Relaxed structures: MoMn2Al

One point defect at a time was put into MoMn2Al: Mo-on-Mn antisite; Mo vacancy; Mn-on-Mo antisite. The perfect cell has 32 atoms. Its lattice was held, and the atoms relaxed.

A neutral Mo-on-Mn antisite in MoMn2Al (Fm-3m), 32-atom cell, spin-polarized, relaxed in r2SCAN (doubtful):
{"group": "F-43m", "cell": {"a": 12.281}, "sites": [["Al", "16e", 0.1252, 0.1252, 0.3748], ["Al", "16e", 0.1266, 0.1266, 0.8734], ["Mn", "4b", 0, 0, 0.5], ["Mn", "4c", 0.25, 0.25, 0.25], ["Mn", "4d", 0.25, 0.25, 0.75], ["Mn", "24f", 0, 0, 0.2498], ["Mn", "24g", 0.0008, 0.25, 0.25], ["Mo", "4a", 0, 0, 0], ["Mo", "16e", 0.1248, 0.1248, 0.1248], ["Mo", "16e", 0.1255, 0.1255, 0.6255]]}

A neutral Mo-on-Mn antisite in MoMn2Al (Fm-3m), 32-atom cell, spin-polarized, relaxed in PBEsol:
{"group": "F-43m", "cell": {"a": 11.649}, "sites": [["Al", "16e", 0.1245, 0.1245, 0.3755], ["Al", "16e", 0.1279, 0.1279, 0.8721], ["Mn", "4b", 0, 0, 0.5], ["Mn", "4c", 0.25, 0.25, 0.25], ["Mn", "4d", 0.25, 0.25, 0.75], ["Mn", "24f", 0, 0, 0.2509], ["Mn", "24g", 0.0003, 0.25, 0.25], ["Mo", "4a", 0, 0, 0], ["Mo", "16e", 0.1246, 0.1246, 0.6246], ["Mo", "16e", 0.1271, 0.1271, 0.1271]]}

A neutral Mo vacancy in MoMn2Al (Fm-3m), 32-atom cell, spin-polarized, relaxed in r2SCAN (doubtful):
{"group": "Fm-3m", "cell": {"a": 12.281}, "sites": [["Al", "8c", 0.25, 0.25, 0.25], ["Al", "24e", 0, 0, 0.2541], ["Mn", "32f", 0.1222, 0.1222, 0.1222], ["Mn", "32f", 0.126, 0.126, 0.374], ["Mo", "4b", 0, 0, 0.5], ["Mo", "24d", 0, 0.25, 0.25]]}

A neutral Mo vacancy in MoMn2Al (Fm-3m), 32-atom cell, spin-polarized, relaxed in PBEsol:
{"group": "Fm-3m", "cell": {"a": 11.649}, "sites": [["Al", "8c", 0.25, 0.25, 0.25], ["Al", "24e", 0, 0, 0.2529], ["Mn", "32f", 0.1219, 0.1219, 0.1219], ["Mn", "32f", 0.1257, 0.1257, 0.3743], ["Mo", "4b", 0, 0, 0.5], ["Mo", "24d", 0, 0.25, 0.25]]}

A neutral Mn-on-Mo antisite in MoMn2Al (Fm-3m), 32-atom cell, spin-polarized, relaxed in r2SCAN (doubtful):
{"group": "Fm-3m", "cell": {"a": 12.281}, "sites": [["Al", "8c", 0.25, 0.25, 0.25], ["Al", "24e", 0, 0, 0.25], ["Mn", "4a", 0, 0, 0], ["Mn", "32f", 0.1233, 0.1233, 0.1233], ["Mn", "32f", 0.1252, 0.1252, 0.3748], ["Mo", "4b", 0, 0, 0.5], ["Mo", "24d", 0, 0.25, 0.25]]}

A neutral Mn-on-Mo antisite in MoMn2Al (Fm-3m), 32-atom cell, spin-polarized, relaxed in PBEsol:
{"group": "Fm-3m", "cell": {"a": 11.649}, "sites": [["Al", "8c", 0.25, 0.25, 0.25], ["Al", "24e", 0, 0, 0.2483], ["Mn", "4a", 0, 0, 0], ["Mn", "32f", 0.1238, 0.1238, 0.1238], ["Mn", "32f", 0.1248, 0.1248, 0.3752], ["Mo", "4b", 0, 0, 0.5], ["Mo", "24d", 0, 0.25, 0.25]]}
